Crystal record: Ba4Co2Cr2O9 (Fmm2)

The starting structure is that of Ba4Sc2Cu2O9 (Fmmm), with Cu replaced by Co, and Sc replaced by Cr.

VASP relaxed the atoms and the lattice in PBE+U, with PBE PAW potentials (O, Cr_pv, Co, Ba_sv_GW), a 520 eV cutoff, Gaussian smearing of 0.05 eV, U = 3.7 eV on Cr d, U = 3.32 eV on Co d and 4×4×4 k-points along the computed cell's own vectors. r2SCAN was run once at that geometry, with no U, from the same starting spins. Its potential for Cr has the 3p shell in the core. The spins are collinear and spin–orbit coupling is left out, so no moment has an orbital part. An atom's moment is the part within a sphere round it, so the atoms' moments needn't add up to the cell's. In a test, such moments on V to Ni lay typically 0.2 to 0.4 μB from measured ordered moments. In a test, a search of spin orders like the one below ended with antiparallel spins for three in four known antiferromagnets, and with parallel ones for seven in eight ferromagnets.

Computing times, on virtual CPUs of a shared Intel Xeon server
Method | k-points | Work | Runs | Total CPU time
PBE+U (VASP) | 4×4×4 | 1 cell of 17 atoms, relaxed | 8 | 3.8 h
r2SCAN (VASP) | 4×4×4 | 1 cell of 17 atoms, fixed geometry | 1 | 90 min
A total includes any relaxation, mostly from another method's geometry, and further runs for band edges, spin states, other properties or references, whose cells and meshes can differ.

The relaxed crystal lies within 0.1 Å of the higher symmetry Fmmm. In a test of crystals so near a higher symmetry, about one in twenty had stopped over 1 meV per atom short of its minimum. The PBE+U formation energy is against the pure elements, each relaxed by the same method but with no U on Cr or Co. It includes the fitted corrections of Wang et al. (2021) that the Materials Project uses: −0.687 eV for each O, −1.999 eV for each Cr and −1.638 eV for each Co. In a test on known compounds, such values lay typically 0.05 eV per atom from measured enthalpies, and over 0.18 in one case of ten. It doesn't show whether the crystal is stable against other compounds.

The crystal is orthorhombic (Fmm2). Its 17-atom cell in POSCAR format:
Ba4Co2Cr2O9
1.0
0 4.1407 7.7623
4.0583 0 7.7623
4.0583 4.1407 0
O Cr Co Ba
9 2 2 4
Direct
0.8893 0.3388 0.6612
0.3388 0.8893 0.1107
0.663 0.1102 0.8898
0.1102 0.663 0.337
0.7416 0.7416 0.2584
0.258 0.258 0.742
0.2497 0.2497 0.2503
0.7497 0.7497 0.7503
0.4988 0.4988 0.5012
0.499 0.0002 0.9998
0.0002 0.499 0.501
0.7289 0.2725 0.7275
0.2725 0.7289 0.2711
0.8805 0.385 0.1195
0.385 0.8805 0.615
0.6166 0.1181 0.3834
0.1181 0.6166 0.8819

Spin moments in μB, in the same order of atoms:
PBE+U: 0.14 −0.14 0.11 −0.11 0.00 0.00 0.00 0.00 0.00 2.90 −2.90 2.44 −2.44 0.00 0.00 0.00 0.00
r2SCAN: 0.18 −0.18 0.15 −0.15 0.00 0.00 0.00 0.00 0.00 2.80 −2.80 2.36 −2.36 0.00 0.00 0.00 0.00

Net spin moment of the 17-atom cell: PBE+U gives 0.00 μB, r2SCAN gives 0.00 μB
Formation energy: PBE+U gives −2.424 eV/atom
Volume: PBE+U gives 15.35 Å³ per atom

In PBE+U the state given has antiparallel spins that cancel, and a gap at the computed k-points. Its spins started with sizes of 4 μB on Cr and 4 μB on Co. The crystal was first relaxed from a start with parallel spins, and two other patterns of signs were then tried at that geometry. The lower lay 91 meV per atom of Co or Cr below the first state, so it was relaxed in its turn and is the one given. The first had parallel spins, with a net moment of 12.00 μB for this cell. An order that wasn't tried may lie lower. The relaxation kept the symmetry of the atoms and their starting spins. Any distortions of under 0.02 Å were then averaged out. The crystal started in the space group Fmmm and ended in Fmm2. That change may belong to this one state at 0 K, and need not be seen in a sample.